Relaxed structures: Mn2AlB2

Films of Mn2AlB2 with (100) faces were cut to different thicknesses. Each has the bulk's composition, and bare surfaces. The in-plane lattice was held at the bulk's, and all atoms relaxed.

The (100) surface of Mn2AlB2 (Cmmm), 5.7 Å film, spin-polarized, relaxed in PBEsol (Quantum ESPRESSO):
20
Lattice="10.9974 0 0 0 2.7986 0 0 0 17.3079" pbc="T T F"
B 2.947 0 6.417
B 8.05 0 6.417
Al 5.499 0 6.557
Mn 1.46 1.399 6.591
Mn 9.537 1.399 6.591
Mn 3.762 1.399 7.707
Mn 7.236 1.399 7.707
B 2.183 0 7.999
B 8.814 0 7.999
Al 0 0 8.102
Al 5.499 0 9.206
B 3.316 0 9.309
B 7.682 0 9.309
Mn 1.737 1.399 9.601
Mn 9.26 1.399 9.601
Mn 4.039 1.399 10.717
Mn 6.959 1.399 10.717
Al 0 0 10.751
B 2.551 0 10.891
B 8.446 0 10.891

The (100) surface of Mn2AlB2 (Cmmm), 8.6 Å film, spin-polarized, relaxed in PBEsol (Quantum ESPRESSO):
30
Lattice="10.9974 0 0 0 2.7986 0 0 0 20.1799" pbc="T T F"
B 3.211 0 6.443
B 7.786 0 6.443
Al 5.499 0 6.534
Mn 1.655 1.399 6.464
Mn 9.343 1.399 6.464
Al 0 0 7.91
B 2.236 0 7.914
B 8.762 0 7.914
Mn 3.842 1.399 7.896
Mn 7.155 1.399 7.896
B 3.218 0 9.357
Al 5.499 0 9.367
B 7.779 0 9.357
Mn 1.602 1.399 9.394
Mn 9.396 1.399 9.394
Al 0 0 10.813
B 2.28 0 10.823
B 8.717 0 10.823
Mn 3.897 1.399 10.786
Mn 7.1 1.399 10.786
B 3.263 0 12.265
Al 5.499 0 12.27
B 7.735 0 12.265
Mn 1.657 1.399 12.284
Mn 9.341 1.399 12.284
Al 0 0 13.646
B 2.287 0 13.737
B 8.71 0 13.737
Mn 3.844 1.399 13.716
Mn 7.154 1.399 13.716

The (100) surface of Mn2AlB2 (Cmmm), 10.1 Å film, spin-polarized, relaxed in PBEsol (Quantum ESPRESSO):
35
Lattice="10.9974 0 0 0 2.7986 0 0 0 21.6159" pbc="T T F"
B 3.228 0 6.447
B 7.77 0 6.447
Al 5.499 0 6.538
Mn 1.671 1.399 6.459
Mn 9.326 1.399 6.459
Al 0 0 7.889
B 2.241 0 7.91
B 8.756 0 7.91
Mn 3.848 1.399 7.911
Mn 7.15 1.399 7.911
B 3.216 0 9.361
Al 5.499 0 9.383
B 7.781 0 9.361
Mn 1.59 1.399 9.377
Mn 9.408 1.399 9.377
Al 0 0 10.808
B 2.254 0 10.808
B 8.744 0 10.808
Mn 3.875 1.399 10.808
Mn 7.123 1.399 10.808
Al 5.499 0 12.233
Mn 1.59 1.399 12.238
Mn 9.408 1.399 12.238
B 3.216 0 12.254
B 7.781 0 12.254
Al 0 0 13.727
B 2.241 0 13.706
B 8.756 0 13.706
Mn 3.848 1.399 13.705
Mn 7.15 1.399 13.705
Al 5.499 0 15.078
B 3.228 0 15.169
B 7.77 0 15.169
Mn 1.671 1.399 15.157
Mn 9.326 1.399 15.157
